Relaxed structures: Sc2Ni2Ge3

Biaxial strain was applied to Sc2Ni2Ge3 in the (001) plane. Positive strain is tensile. Indices refer to the conventional cell of the ordered crystal (Cmcm). The atoms and the rest of the lattice relaxed, so that the only stress is the imposed one.

Sc2Ni2Ge3 (Cmcm), relaxed in PBEsol:
{"group": "Cmcm", "cell": {"a": 3.902, "b": 16.946, "c": 6.533}, "sites": [["Ge", "4c", 0, 0.2219, 0.75], ["Ge", "8f", 0, 0.4316, 0.5578], ["Ni", "8f", 0, 0.3009, 0.0527], ["Sc", "4c", 0, 0.0496, 0.75], ["Sc", "4c", 0, 0.1581, 0.25]]}

Sc2Ni2Ge3 (Cmcm), -0.5% biaxial strain in the (001) plane, relaxed in r2SCAN:
{"group": "Cmcm", "cell": {"a": 3.915, "b": 16.945, "c": 6.586}, "sites": [["Ge", "4c", 0, 0.2224, 0.75], ["Ge", "8f", 0, 0.432, 0.5588], ["Ni", "8f", 0, 0.301, 0.0529], ["Sc", "4c", 0, 0.0504, 0.75], ["Sc", "4c", 0, 0.1581, 0.25]]}

Sc2Ni2Ge3 (Cmcm), -0.5% biaxial strain in the (001) plane, relaxed in PBEsol:
{"group": "Cmcm", "cell": {"a": 3.883, "b": 16.861, "c": 6.555}, "sites": [["Ge", "4c", 0, 0.2219, 0.75], ["Ge", "8f", 0, 0.4318, 0.5584], ["Ni", "8f", 0, 0.301, 0.0526], ["Sc", "4c", 0, 0.0499, 0.75], ["Sc", "4c", 0, 0.158, 0.25]]}

Sc2Ni2Ge3 (Cmcm), -1% biaxial strain in the (001) plane, relaxed in r2SCAN:
{"group": "Cmcm", "cell": {"a": 3.895, "b": 16.86, "c": 6.608}, "sites": [["Ge", "4c", 0, 0.2223, 0.75], ["Ge", "8f", 0, 0.4321, 0.5594], ["Ni", "8f", 0, 0.3011, 0.0528], ["Sc", "4c", 0, 0.0506, 0.75], ["Sc", "4c", 0, 0.158, 0.25]]}

Sc2Ni2Ge3 (Cmcm), -1% biaxial strain in the (001) plane, relaxed in PBEsol:
{"group": "Cmcm", "cell": {"a": 3.863, "b": 16.776, "c": 6.579}, "sites": [["Ge", "4c", 0, 0.2218, 0.75], ["Ge", "8f", 0, 0.4319, 0.559], ["Ni", "8f", 0, 0.301, 0.0525], ["Sc", "4c", 0, 0.0501, 0.75], ["Sc", "4c", 0, 0.1579, 0.25]]}

Sc2Ni2Ge3 (Cmcm), -1.5% biaxial strain in the (001) plane, relaxed in r2SCAN:
{"group": "Cmcm", "cell": {"a": 3.876, "b": 16.775, "c": 6.631}, "sites": [["Ge", "4c", 0, 0.2222, 0.75], ["Ge", "8f", 0, 0.4322, 0.56], ["Ni", "8f", 0, 0.3011, 0.0527], ["Sc", "4c", 0, 0.0508, 0.75], ["Sc", "4c", 0, 0.1579, 0.25]]}

Sc2Ni2Ge3 (Cmcm), -1.5% biaxial strain in the (001) plane, relaxed in PBEsol:
{"group": "Cmcm", "cell": {"a": 3.844, "b": 16.692, "c": 6.603}, "sites": [["Ge", "4c", 0, 0.2218, 0.75], ["Ge", "8f", 0, 0.4321, 0.5597], ["Ni", "8f", 0, 0.3011, 0.0524], ["Sc", "4c", 0, 0.0504, 0.75], ["Sc", "4c", 0, 0.1577, 0.25]]}

Sc2Ni2Ge3 (Cmcm), -1.5% biaxial strain in the (001) plane, other dimensions held, relaxed in r2SCAN:
{"group": "Cmcm", "cell": {"a": 3.876, "b": 16.775, "c": 6.564}, "sites": [["Ge", "4c", 0, 0.2221, 0.75], ["Ge", "8f", 0, 0.4322, 0.5595], ["Ni", "8f", 0, 0.3012, 0.0527], ["Sc", "4c", 0, 0.0505, 0.75], ["Sc", "4c", 0, 0.1579, 0.25]]}

Sc2Ni2Ge3 (Cmcm), -1.5% biaxial strain in the (001) plane, other dimensions held, relaxed in PBEsol:
{"group": "Cmcm", "cell": {"a": 3.844, "b": 16.692, "c": 6.533}, "sites": [["Ge", "4c", 0, 0.2216, 0.75], ["Ge", "8f", 0, 0.4321, 0.5591], ["Ni", "8f", 0, 0.3012, 0.0524], ["Sc", "4c", 0, 0.0501, 0.75], ["Sc", "4c", 0, 0.1578, 0.25]]}
